EuNi2Cu3Cd (Pnma)

The starting structure is that of CeCu5Sn (Pnma), with Ce replaced by Eu, Sn replaced by Cd, and the Cu on one of its sites replaced by Ni.

Method
VASP relaxed the atoms and the lattice in PBE+U, with PBE PAW potentials (Ni_pv, Cu, Cd, Eu), a 520 eV cutoff, Gaussian smearing of 0.1 eV, U = 6 eV on Eu f and 3×5×3 k-points along the computed cell's own vectors. The spins are collinear and spin–orbit coupling is left out, so no moment has an orbital part. An atom's moment is the part within a sphere round it, so the atoms' moments needn't add up to the cell's. In a test, a search of spin orders like the one below ended with antiparallel spins for three in four known antiferromagnets, and with parallel ones for seven in eight ferromagnets.

Computing times, on virtual CPUs of a shared Intel Xeon server
Method | k-points | Work | Runs | Total CPU time
PBE+U (VASP) | 3×5×3 | 1 cell of 28 atoms, relaxed | 5 | 63 h
A total includes any relaxation, mostly from another method's geometry, and further runs for band edges, spin states, other properties or references, whose cells and meshes can differ.

The PBE+U formation energy is against the pure elements, each relaxed by the same method, and has no fitted corrections. In a test on known compounds, such values lay typically 0.05 eV per atom from measured enthalpies, and over 0.18 in one case of ten. It doesn't show whether the crystal is stable against other compounds.

Results
Property | Method and value
Net spin moment of the 28-atom cell | PBE+U gives 0.00 μB
Formation energy | PBE+U gives −0.102 eV/atom
Volume | PBE+U gives 15.87 Å³ per atom

In PBE+U the state given has antiparallel spins that cancel, and no gap or one of under 0.1 eV. Its spins started with sizes of 7 μB on Eu. The crystal was first relaxed from a start with the spin of Eu opposed to those of the 3d metals, and two other patterns of signs were then tried at that geometry. The lower lay 2 meV per atom of Eu below the first state, so it was relaxed in its turn and is the one given. The first had parallel spins, with a net moment of 28.22 μB for this cell. So small a difference leaves the true order open. The relaxation kept the symmetry of the atoms and their starting spins. Any distortions of under 0.02 Å were then averaged out.

Structure
The crystal is orthorhombic (Pnma). Its 28-atom cell in JSON:
{"lattice_angstrom": [[8.3991, 0.0, 0.0], [0.0, 5.0527, 0.0], [0.0, 0.0, 10.4738]], "species": ["Ni", "Ni", "Ni", "Ni", "Ni", "Ni", "Ni", "Ni", "Cu", "Cu", "Cu", "Cu", "Cu", "Cu", "Cu", "Cu", "Cu", "Cu", "Cu", "Cu", "Cd", "Cd", "Cd", "Cd", "Eu", "Eu", "Eu", "Eu"], "fractional": [[0.0655, 0.4984, 0.8122], [0.0655, 0.0016, 0.8122], [0.9345, 0.9984, 0.1878], [0.5655, 0.4984, 0.6878], [0.4345, 0.9984, 0.3122], [0.9345, 0.5016, 0.1878], [0.5655, 0.0016, 0.6878], [0.4345, 0.5016, 0.3122], [0.3109, 0.75, 0.7405], [0.6891, 0.25, 0.2595], [0.9512, 0.25, 0.3878], [0.5748, 0.25, 0.4846], [0.5488, 0.75, 0.8878], [0.4252, 0.75, 0.5154], [0.0748, 0.25, 0.0154], [0.8109, 0.75, 0.7595], [0.9252, 0.75, 0.9846], [0.0488, 0.75, 0.6122], [0.4512, 0.25, 0.1122], [0.1891, 0.25, 0.2405], [0.3574, 0.25, 0.861], [0.8574, 0.25, 0.639], [0.6426, 0.75, 0.139], [0.1426, 0.75, 0.361], [0.7568, 0.75, 0.4378], [0.2432, 0.25, 0.5622], [0.2568, 0.75, 0.0622], [0.7432, 0.25, 0.9378]]}

Spin moments in μB, in the same order of atoms:
PBE+U: 0.01 0.01 −0.01 0.01 −0.01 −0.01 0.01 −0.01 0.00 0.00 0.00 0.00 0.00 0.00 0.00 0.00 0.00 0.00 0.00 0.00 0.00 0.00 0.00 0.00 6.69 −6.69 6.69 −6.69